Relaxed structures: BeZn2S3

Films of BeZn2S3 with (010) faces were cut to different thicknesses. Each has the bulk's composition, and bare surfaces. Indices refer to the conventional cell of the ordered crystal (Imm2). On the cubic axes of the simpler crystal in which Be and Zn aren't told apart, (010) is of the type {110}. The in-plane lattice was held at the bulk's, and all atoms relaxed.

BeZn2S3 (Imm2), relaxed in HSE06:
{"group": "Imm2", "cell": {"a": 3.685, "b": 11.077, "c": 5.263}, "sites": [["Be", "2a", 0, 0, 0.0029], ["S", "2b", 0, 0.5, 0.2845], ["S", "4d", 0, 0.1557, 0.2305], ["Zn", "4d", 0, 0.3371, 0.0008]]}

The (010) surface of BeZn2S3 (Imm2), 5.5 Å film, relaxed in HSE06:
6
Lattice="3.6847 0 0 0 5.2628 0 0 0 16.5802" pbc="T T F"
S 1.842 1.396 6.452
Zn 0 0.164 6.819
Be 1.842 2.447 8.29
S 0 3.643 8.29
Zn 0 0.164 9.761
S 1.842 1.396 10.128

The (010) surface of BeZn2S3 (Imm2), 5.5 Å film, relaxed in PBEsol:
6
Lattice="3.6525 0 0 0 5.2065 0 0 0 16.5802" pbc="T T F"
S 1.826 1.381 6.446
Zn 0 0.172 6.861
Be 1.826 2.412 8.29
S 0 3.594 8.29
Zn 0 0.172 9.719
S 1.826 1.381 10.134

The (010) surface of BeZn2S3 (Imm2), 5.5 Å film, relaxed in r2SCAN:
6
Lattice="3.6752 0 0 0 5.2402 0 0 0 16.5802" pbc="T T F"
S 1.838 1.381 6.447
Zn 0 0.17 6.838
Be 1.838 2.436 8.29
S 0 3.632 8.29
Zn 0 0.17 9.743
S 1.838 1.381 10.133

The (010) surface of BeZn2S3 (Imm2), 5.5 Å film, relaxed in r2SCAN+D3(BJ)-ATM:
6
Lattice="3.6604 0 0 0 5.2217 0 0 0 16.5802" pbc="T T F"
S 1.83 1.381 6.445
Zn 0 0.166 6.838
Be 1.83 2.427 8.29
S 0 3.618 8.29
Zn 0 0.166 9.742
S 1.83 1.381 10.135

The (010) surface of BeZn2S3 (Imm2), 11.0 Å film, relaxed in HSE06:
12
Lattice="3.6847 0 0 0 5.2628 0 0 0 22.0647" pbc="T T F"
S 1.842 1.451 6.409
Zn 0 0.258 6.881
Be 1.842 2.541 8.178
S 0 3.701 8.268
S 1.842 1.347 9.956
Zn 0 5.175 10.113
Zn 1.842 2.544 11.951
S 0 3.978 12.109
S 1.842 1.069 13.797
Be 0 5.173 13.887
Zn 1.842 2.889 15.183
S 0 4.083 15.656

The (010) surface of BeZn2S3 (Imm2), 11.0 Å film, relaxed in PBEsol:
12
Lattice="3.6525 0 0 0 5.2065 0 0 0 22.0647" pbc="T T F"
S 1.826 1.434 6.433
Zn 0 0.268 6.95
Be 1.826 2.513 8.205
S 0 3.66 8.3
S 1.826 1.325 9.973
Zn 0 5.118 10.123
Zn 1.826 2.515 11.942
S 0 3.928 12.092
S 1.826 1.057 13.765
Be 0 5.116 13.86
Zn 1.826 2.871 15.114
S 0 4.038 15.632

The (010) surface of BeZn2S3 (Imm2), 11.0 Å film, relaxed in r2SCAN:
12
Lattice="3.6752 0 0 0 5.2402 0 0 0 22.0647" pbc="T T F"
S 1.838 1.436 6.415
Zn 0 0.262 6.905
Be 1.838 2.531 8.186
S 0 3.694 8.279
S 1.838 1.334 9.969
Zn 0 5.154 10.118
Zn 1.838 2.534 11.947
S 0 3.954 12.096
S 1.838 1.074 13.786
Be 0 5.151 13.879
Zn 1.838 2.883 15.16
S 0 4.056 15.65

The (010) surface of BeZn2S3 (Imm2), 11.0 Å film, relaxed in r2SCAN+D3(BJ)-ATM:
12
Lattice="3.6604 0 0 0 5.2217 0 0 0 22.0647" pbc="T T F"
S 1.83 1.436 6.421
Zn 0 0.26 6.916
Be 1.83 2.522 8.193
S 0 3.679 8.29
S 1.83 1.328 9.97
Zn 0 5.134 10.123
Zn 1.83 2.523 11.942
S 0 3.939 12.095
S 1.83 1.069 13.775
Be 0 5.133 13.871
Zn 1.83 2.871 15.149
S 0 4.046 15.644

The (010) surface of BeZn2S3 (Imm2), 16.5 Å film, relaxed in HSE06:
18
Lattice="3.6847 0 0 0 5.2628 0 0 0 27.5492" pbc="T T F"
S 1.842 1.478 6.385
Zn 0 0.282 6.85
Be 1.842 2.566 8.156
S 0 3.726 8.236
S 1.842 1.378 9.939
Zn 0 5.208 10.07
Zn 1.842 2.568 11.957
S 0 3.993 12.056
S 1.842 1.084 13.775
Be 0 5.197 13.775
S 0 3.993 15.493
Zn 1.842 2.568 15.592
Zn 0 5.208 17.48
S 1.842 1.378 17.61
S 0 3.726 19.314
Be 1.842 2.566 19.393
Zn 0 0.282 20.699
S 1.842 1.478 21.164

The (010) surface of BeZn2S3 (Imm2), 16.5 Å film, relaxed in PBEsol:
18
Lattice="3.6525 0 0 0 5.2065 0 0 0 27.5492" pbc="T T F"
S 1.826 1.461 6.436
Zn 0 0.293 6.946
Be 1.826 2.538 8.21
S 0 3.685 8.294
S 1.826 1.356 9.983
Zn 0 5.151 10.106
Zn 1.826 2.54 11.972
S 0 3.944 12.067
S 1.826 1.081 13.775
Be 0 5.148 13.775
S 0 3.944 15.483
Zn 1.826 2.54 15.577
Zn 0 5.151 17.443
S 1.826 1.356 17.566
Be 1.826 2.538 19.339
S 0 3.685 19.255
Zn 0 0.293 20.603
S 1.826 1.461 21.113

The (010) surface of BeZn2S3 (Imm2), 16.5 Å film, relaxed in r2SCAN:
18
Lattice="3.6752 0 0 0 5.2402 0 0 0 27.5492" pbc="T T F"
S 1.838 1.462 6.4
Zn 0 0.287 6.883
Be 1.838 2.556 8.173
S 0 3.719 8.257
S 1.838 1.365 9.961
Zn 0 5.187 10.084
Zn 1.838 2.558 11.96
S 0 3.969 12.054
S 1.838 1.092 13.775
Be 0 5.177 13.775
S 0 3.969 15.496
Zn 1.838 2.558 15.589
Zn 0 5.187 17.465
S 1.838 1.365 17.588
S 0 3.719 19.293
Be 1.838 2.556 19.376
Zn 0 0.287 20.666
S 1.838 1.462 21.149

The (010) surface of BeZn2S3 (Imm2), 16.5 Å film, relaxed in r2SCAN+D3(BJ)-ATM:
18
Lattice="3.6604 0 0 0 5.2217 0 0 0 27.5492" pbc="T T F"
S 1.83 1.462 6.416
Zn 0 0.285 6.904
Be 1.83 2.547 8.191
S 0 3.705 8.277
S 1.83 1.36 9.973
Zn 0 5.167 10.098
Zn 1.83 2.547 11.966
S 0 3.954 12.061
S 1.83 1.087 13.775
Be 0 5.159 13.775
S 0 3.954 15.489
Zn 1.83 2.547 15.583
Zn 0 5.167 17.451
S 1.83 1.36 17.577
S 0 3.705 19.272
Be 1.83 2.547 19.358
Zn 0 0.285 20.645
S 1.83 1.462 21.133

The (010) surface of BeZn2S3 (Imm2), 21.9 Å film, relaxed in HSE06:
24
Lattice="3.6847 0 0 0 5.2628 0 0 0 33.0337" pbc="T T F"
S 1.842 1.49 6.358
Zn 0 0.295 6.824
Be 1.842 2.579 8.128
S 0 3.739 8.21
S 1.842 1.39 9.911
Zn 0 5.22 10.044
Zn 1.842 2.581 11.927
S 0 4.006 12.032
S 1.842 1.096 13.743
Be 0 5.21 13.752
Zn 1.842 2.59 15.548
S 0 4.013 15.476
Zn 0 5.221 17.486
S 1.842 1.381 17.558
Be 1.842 2.578 19.281
S 0 3.728 19.29
S 1.842 1.374 21.001
Zn 0 5.213 21.107
Zn 1.842 2.589 22.989
S 0 4.022 23.123
S 1.842 1.107 24.824
Be 0 5.21 24.905
Zn 1.842 2.926 26.21
S 0 4.121 26.676

The (010) surface of BeZn2S3 (Imm2), 21.9 Å film, relaxed in PBEsol:
24
Lattice="3.6525 0 0 0 5.2065 0 0 0 33.0337" pbc="T T F"
S 1.826 1.473 6.436
Zn 0 0.305 6.947
Be 1.826 2.55 8.21
S 0 3.697 8.295
S 1.826 1.368 9.982
Zn 0 5.162 10.108
Zn 1.826 2.553 11.969
S 0 3.956 12.069
S 1.826 1.093 13.77
Be 0 5.16 13.779
S 0 3.963 15.493
Zn 1.826 2.561 15.56
S 1.826 1.36 17.54
Zn 0 5.164 17.473
Be 1.826 2.557 19.254
S 0 3.696 19.264
S 1.826 1.353 20.964
Zn 0 5.156 21.065
Zn 1.826 2.559 22.925
S 0 3.971 23.051
S 1.826 1.094 24.738
Be 0 5.153 24.824
Zn 1.826 2.909 26.087
S 0 4.076 26.598

The (010) surface of BeZn2S3 (Imm2), 21.9 Å film, relaxed in r2SCAN:
24
Lattice="3.6752 0 0 0 5.2402 0 0 0 33.0337" pbc="T T F"
S 1.838 1.474 6.382
Zn 0 0.3 6.866
Be 1.838 2.568 8.155
S 0 3.731 8.24
S 1.838 1.376 9.942
Zn 0 5.198 10.069
Zn 1.838 2.571 11.94
S 0 3.981 12.039
S 1.838 1.105 13.753
Be 0 5.19 13.762
S 0 3.988 15.488
Zn 1.838 2.579 15.555
S 1.838 1.368 17.546
Zn 0 5.199 17.479
Be 1.838 2.569 19.272
S 0 3.725 19.281
S 1.838 1.361 20.995
Zn 0 5.191 21.094
Zn 1.838 2.578 22.965
S 0 3.997 23.091
S 1.838 1.111 24.794
Be 0 5.188 24.879
Zn 1.838 2.92 26.168
S 0 4.094 26.652

The (010) surface of BeZn2S3 (Imm2), 21.9 Å film, relaxed in r2SCAN+D3(BJ)-ATM:
24
Lattice="3.6604 0 0 0 5.2217 0 0 0 33.0337" pbc="T T F"
S 1.83 1.474 6.408
Zn 0 0.297 6.897
Be 1.83 2.559 8.183
S 0 3.717 8.27
S 1.83 1.372 9.964
Zn 0 5.179 10.093
Zn 1.83 2.56 11.955
S 0 3.967 12.056
S 1.83 1.099 13.762
Be 0 5.172 13.772
S 0 3.974 15.491
Zn 1.83 2.569 15.558
S 1.83 1.363 17.542
Zn 0 5.179 17.476
Be 1.83 2.562 19.262
S 0 3.71 19.271
S 1.83 1.356 20.978
Zn 0 5.171 21.079
Zn 1.83 2.568 22.941
S 0 3.983 23.07
S 1.83 1.106 24.764
Be 0 5.17 24.851
Zn 1.83 2.908 26.137
S 0 4.085 26.626
